Relaxed structures: IrCoCuSi

One point defect at a time was put into IrCoCuSi: Co vacancy; Ir vacancy; Cu-on-Ir antisite. The perfect cell has 32 atoms. Its lattice was held, and the atoms relaxed.

IrCoCuSi (F-43m), relaxed in PBEsol:
{"group": "F-43m", "cell": {"a": 5.712}, "sites": [["Co", "4a", 0, 0, 0], ["Cu", "4d", 0.25, 0.25, 0.75], ["Ir", "4b", 0, 0, 0.5], ["Si", "4c", 0.25, 0.25, 0.25]]}

A neutral Co vacancy in IrCoCuSi (F-43m), 32-atom cell, spin-polarized, relaxed in PBEsol:
{"group": "F-43m", "cell": {"a": 11.425}, "sites": [["Co", "4b", 0, 0, 0.5], ["Co", "24g", 0.0014, 0.25, 0.25], ["Cu", "16e", 0.1195, 0.1195, 0.1195], ["Cu", "16e", 0.1256, 0.1256, 0.6256], ["Ir", "4c", 0.25, 0.25, 0.25], ["Ir", "4d", 0.25, 0.25, 0.75], ["Ir", "24f", 0, 0, 0.2527], ["Si", "16e", 0.1247, 0.1247, 0.8753], ["Si", "16e", 0.1265, 0.1265, 0.3735]]}

A neutral Co vacancy in IrCoCuSi (F-43m), 32-atom cell, spin-polarized, relaxed in r2SCAN (doubtful):
{"group": "F-43m", "cell": {"a": 11.445}, "sites": [["Co", "4b", 0, 0, 0.5], ["Co", "24g", 0.0014, 0.25, 0.25], ["Cu", "16e", 0.1201, 0.1201, 0.1201], ["Cu", "16e", 0.1257, 0.1257, 0.6257], ["Ir", "4c", 0.25, 0.25, 0.25], ["Ir", "4d", 0.25, 0.25, 0.75], ["Ir", "24f", 0, 0, 0.2523], ["Si", "16e", 0.1249, 0.1249, 0.8751], ["Si", "16e", 0.127, 0.127, 0.373]]}

A neutral Ir vacancy in IrCoCuSi (F-43m), 32-atom cell, relaxed in PBEsol:
{"group": "F-43m", "cell": {"a": 11.425}, "sites": [["Co", "4a", 0, 0, 0], ["Co", "4b", 0, 0, 0.5], ["Co", "24g", 0.01, 0.25, 0.25], ["Cu", "16e", 0.1234, 0.1234, 0.1234], ["Cu", "16e", 0.1592, 0.1592, 0.6592], ["Ir", "4c", 0.25, 0.25, 0.25], ["Ir", "24f", 0, 0, 0.2563], ["Si", "16e", 0.1232, 0.1232, 0.8768], ["Si", "16e", 0.1236, 0.1236, 0.3764]]}

A neutral Ir vacancy in IrCoCuSi (F-43m), 32-atom cell, relaxed in r2SCAN:
{"group": "F-43m", "cell": {"a": 11.445}, "sites": [["Co", "4a", 0, 0, 0], ["Co", "4b", 0, 0, 0.5], ["Co", "24g", 0.0102, 0.25, 0.25], ["Cu", "16e", 0.1232, 0.1232, 0.1232], ["Cu", "16e", 0.1634, 0.1634, 0.6634], ["Ir", "4c", 0.25, 0.25, 0.25], ["Ir", "24f", 0, 0, 0.2567], ["Si", "16e", 0.1222, 0.1222, 0.8778], ["Si", "16e", 0.1237, 0.1237, 0.3763]]}

A neutral Cu-on-Ir antisite in IrCoCuSi (F-43m), 32-atom cell, relaxed in PBEsol:
{"group": "F-43m", "cell": {"a": 11.425}, "sites": [["Co", "4a", 0, 0, 0], ["Co", "4b", 0, 0, 0.5], ["Co", "24g", 0.0003, 0.25, 0.75], ["Cu", "4d", 0.25, 0.25, 0.75], ["Cu", "16e", 0.1248, 0.1248, 0.1248], ["Cu", "16e", 0.131, 0.131, 0.631], ["Ir", "4c", 0.25, 0.25, 0.25], ["Ir", "24f", 0, 0, 0.2524], ["Si", "16e", 0.1233, 0.1233, 0.8767], ["Si", "16e", 0.1251, 0.1251, 0.3749]]}

A neutral Cu-on-Ir antisite in IrCoCuSi (F-43m), 32-atom cell, relaxed in r2SCAN:
{"group": "F-43m", "cell": {"a": 11.445}, "sites": [["Co", "4a", 0, 0, 0], ["Co", "4b", 0, 0, 0.5], ["Co", "24g", 0.0003, 0.25, 0.75], ["Cu", "4d", 0.25, 0.25, 0.75], ["Cu", "16e", 0.1247, 0.1247, 0.1247], ["Cu", "16e", 0.1315, 0.1315, 0.6315], ["Ir", "4c", 0.25, 0.25, 0.25], ["Ir", "24f", 0, 0, 0.2526], ["Si", "16e", 0.123, 0.123, 0.877], ["Si", "16e", 0.1251, 0.1251, 0.3749]]}
